Relaxed structures: Al2PAs

In Al2PAs, every Al atom was replaced by Ga or In. Each began in the structure of Al2PAs, and the atoms and the lattice relaxed within its symmetry.

Ga2PAs (R3m), held on the lattice of Al2PAs, relaxed in PBEsol (VASP):
{"group": "R3m", "cell": {"a": 3.942, "c": 19.317}, "sites": [["As", "3a", 0, 0, 0.8752], ["Ga", "3a", 0, 0, 0.0025], ["Ga", "3a", 0, 0, 0.4974], ["P", "3a", 0, 0, 0.3749]]}
